K2ScCuI6 (Fm-3m)

This crystal was built from K2YCuI6 (Fm-3m) by replacing Y by Sc.

Method
We optimised the atoms and lattice with plane-wave PBEsol in VASP, keeping the symmetry. For comparison we relaxed it with the machine-learned potential PET-OMat-S.

Computing times, on virtual CPUs of a shared server
Method | k-points | One run
PBEsol (VASP) | 4×4×4 | 2.8 min on 1 CPU
PET-OMat-S | n/a | under 1 s on 1 CPU
One run is the wall time to compute the 10-atom cell from scratch, at fixed geometry with those k-points, plus any analysis of its bands, orbitals and charges, which differs between methods.

A machine-learned potential finds that this structure, once disturbed, distorts and gains at least 78 meV per atom. Spin-orbit coupling is left out of the properties listed below, though the crystal holds I. The formation energy's elemental references include the I2 molecule.

Properties
Property | Method and value
Band gap (eV) | PBEsol gives 1.55
Formation energy (eV/atom) | PBEsol gives −1.205, PET-OMat-S gives −1.139
Volume per atom (Å³) | PBEsol gives 36.07, PET-OMat-S gives 38.56
Harmonic-mean electron mass (m_e) | PBEsol gives 0.511
Harmonic-mean hole mass (m_e) | PBEsol gives 0.55
Highest TO phonon at Γ (cm⁻¹) | PBEsol gives 194, PET-OMat-S gives 181

In PBEsol the gap is indirect; the valence edge is mainly Cu d and I p; the conduction edge is mainly Sc d.

Stability
At 0 K, PBEsol finds it unstable, with imaginary vibration at the zone centre (down to 35i cm⁻¹).

Structure
The crystal is cubic (Fm-3m). Its primitive cell in POSCAR format:
K2ScCuI6
1.0
0 5.6499 5.6499
5.6499 0 5.6499
5.6499 5.6499 0
K Cu Sc I
2 1 1 6
Direct
0.75 0.75 0.75
0.25 0.25 0.25
0 0 0
0.5 0.5 0.5
0.7531 0.2469 0.2469
0.2469 0.2469 0.7531
0.2469 0.7531 0.7531
0.2469 0.7531 0.2469
0.7531 0.2469 0.7531
0.7531 0.7531 0.2469

Sc has 6 I at 2.86 Å; Cu has 6 I at 2.79 Å.